Relaxed structures: GaAlP2

In GaAlP2, every P atom was replaced by N, As or Sb. Each began in the structure of GaAlP2, and the atoms and the lattice relaxed within its symmetry.

GaAlP2 (Pmm2), relaxed in r2SCAN+D3(BJ)-ATM (our DFT code):
{"group": "Pmm2", "cell": {"a": 3.854, "b": 11.561, "c": 5.442}, "sites": [["Al", "1a", 0, 0, 0.9999], ["Al", "2h", 0.5, 0.1673, 0.4997], ["Ga", "1d", 0.5, 0.5, 0.5004], ["Ga", "2g", 0, 0.3343, 0], ["P", "1b", 0, 0.5, 0.251], ["P", "1c", 0.5, 0, 0.7493], ["P", "2g", 0, 0.1672, 0.2496], ["P", "2h", 0.5, 0.3338, 0.7504]]}

GaAlP2 (Pmm2), relaxed in r2SCAN-L (VASP):
{"group": "Pmm2", "cell": {"a": 3.859, "b": 11.573, "c": 5.45}, "sites": [["Al", "1a", 0, 0, 0.0003], ["Al", "2h", 0.5, 0.1665, 0.4997], ["Ga", "1d", 0.5, 0.5, 0.5001], ["Ga", "2g", 0, 0.3338, 0.9997], ["P", "1b", 0, 0.5, 0.2503], ["P", "1c", 0.5, 0, 0.7504], ["P", "2g", 0, 0.1665, 0.2507], ["P", "2h", 0.5, 0.333, 0.7493]]}

GaAlN2 (Pmm2), relaxed in r2SCAN (our DFT code):
{"group": "Pmm2", "cell": {"a": 3.135, "b": 9.41, "c": 4.432}, "sites": [["Al", "1a", 0, 0, 0.0004], ["Al", "2h", 0.5, 0.1628, 0.5001], ["Ga", "1d", 0.5, 0.5, 0.5003], ["Ga", "2g", 0, 0.3294, 0], ["N", "1b", 0, 0.5, 0.2446], ["N", "1c", 0.5, 0, 0.7548], ["N", "2g", 0, 0.1607, 0.258], ["N", "2h", 0.5, 0.3276, 0.7419]]}

GaAlN2 (Pmm2), relaxed in PBEsol (our DFT code):
{"group": "Pmm2", "cell": {"a": 3.138, "b": 9.416, "c": 4.436}, "sites": [["Al", "1a", 0, 0, 0.0003], ["Al", "2h", 0.5, 0.1629, 0.5], ["Ga", "1d", 0.5, 0.5, 0.5002], ["Ga", "2g", 0, 0.3296, 0.9999], ["N", "1b", 0, 0.5, 0.2449], ["N", "1c", 0.5, 0, 0.7546], ["N", "2g", 0, 0.161, 0.2577], ["N", "2h", 0.5, 0.3279, 0.7424]]}

GaAlN2 (Pmm2), relaxed in r2SCAN-L (VASP):
{"group": "Pmm2", "cell": {"a": 3.137, "b": 9.429, "c": 4.435}, "sites": [["Al", "1a", 0, 0, 0.0013], ["Al", "2h", 0.5, 0.1621, 0.5007], ["Ga", "1d", 0.5, 0.5, 0.4999], ["Ga", "2g", 0, 0.3288, 0.9994], ["N", "1b", 0, 0.5, 0.2433], ["N", "1c", 0.5, 0, 0.756], ["N", "2g", 0, 0.1599, 0.2593], ["N", "2h", 0.5, 0.3267, 0.7404]]}

GaAlAs2 (Pmm2), relaxed in r2SCAN-L (VASP):
{"group": "Pmm2", "cell": {"a": 4.024, "b": 12.063, "c": 5.666}, "sites": [["Al", "1a", 0, 0, 0.9995], ["Al", "2h", 0.5, 0.1661, 0.4993], ["As", "1b", 0, 0.5, 0.2505], ["As", "1c", 0.5, 0, 0.7503], ["As", "2g", 0, 0.1661, 0.2507], ["As", "2h", 0.5, 0.3326, 0.7491], ["Ga", "1d", 0.5, 0.5, 0.5009], ["Ga", "2g", 0, 0.3336, 0.0002]]}

GaAlSb2 (Pmm2), relaxed in r2SCAN+D3(BJ)-ATM (our DFT code):
{"group": "Pmm2", "cell": {"a": 4.339, "b": 13.018, "c": 6.117}, "sites": [["Al", "1a", 0, 0, 0.9992], ["Al", "2h", 0.5, 0.1679, 0.4994], ["Ga", "1d", 0.5, 0.5, 0.5011], ["Ga", "2g", 0, 0.3349, 0.0003], ["Sb", "1b", 0, 0.5, 0.2523], ["Sb", "1c", 0.5, 0, 0.7481], ["Sb", "2g", 0, 0.1679, 0.2483], ["Sb", "2h", 0.5, 0.3345, 0.7516]]}

GaAlAs2 (Pmm2), held on the lattice of GaAlP2, relaxed in r2SCAN-L (VASP):
{"group": "Pmm2", "cell": {"a": 3.859, "b": 11.573, "c": 5.45}, "sites": [["Al", "1a", 0, 0, 0.9994], ["Al", "2h", 0.5, 0.1664, 0.499], ["As", "1b", 0, 0.5, 0.2512], ["As", "1c", 0.5, 0, 0.7499], ["As", "2g", 0, 0.1663, 0.2504], ["As", "2h", 0.5, 0.3327, 0.7495], ["Ga", "1d", 0.5, 0.5, 0.5014], ["Ga", "2g", 0, 0.3338, 0.0002]]}
